Crystal record: Ti12In2GaSn (P-6m2)

Ti12In2GaSn was derived from Ti6InGa (P-6m2; itself made from Ti3In by substitution) by replacing 50% of the Ga by Sn in an ordered pattern. Its cell repeats the parent's along one axis only, so it is a superlattice, whose gap and energy can be far from those of a well-mixed alloy.

How was it computed?
Structure relaxed by PBEsol in our DFT code. Also run on that structure: r2SCAN (VASP). Relaxed separately: the machine-learned potential PET-MAD-S 1.6.

Computing times, on virtual CPUs of a shared Intel Xeon (Granite Rapids) server
Method | k-points | One run
PBEsol (our DFT code) | 6×6×3 | 1.8 min on 1 CPU
r2SCAN (VASP) | 6×6×3 | not given
PET-MAD-S 1.6 | n/a | under 1 s on 1 CPU
One run is the wall time to compute the 16-atom cell from scratch, at fixed geometry with those k-points, plus any analysis of its bands, orbitals and charges, which differs between methods.

The density of states is a broadened average over interpolated bands, and can be 20% or more from the value at the Fermi level itself.

Where are the atoms?
Hexagonal, P-6m2 (No. 187), with a = 5.786 Å, c = 9.384 Å
Ti 6n (0.5011, 0.0022, 0.255), 3j (0.1695, 0.3389, 0), 3k (0.1674, 0.3348, 1/2)
Sn 1e (2/3, 1/3, 0)
Ga 1f (2/3, 1/3, 1/2)
In 2g (0, 0, 0.250)

What does the calculation predict?
Property | PBEsol | PET-MAD-S 1.6 | r2SCAN
Formation energy (eV/atom) | −0.261 | −0.268 | n/a
Volume per atom (Å³) | 17.01 | 17.53 | n/a
Bulk modulus (GPa) | 123 | 117 | n/a
Density of states within 0.4 eV of E_F (states/eV per atom) | 1.14 | n/a | 0.98
Shear modulus (GPa) | 47 | 49 | n/a

It has no band gap in PBEsol, and the states at the Fermi level are mainly Ti d.

What is known of its stability?
At 0 K, PBEsol finds no imaginary vibration at the zone centre.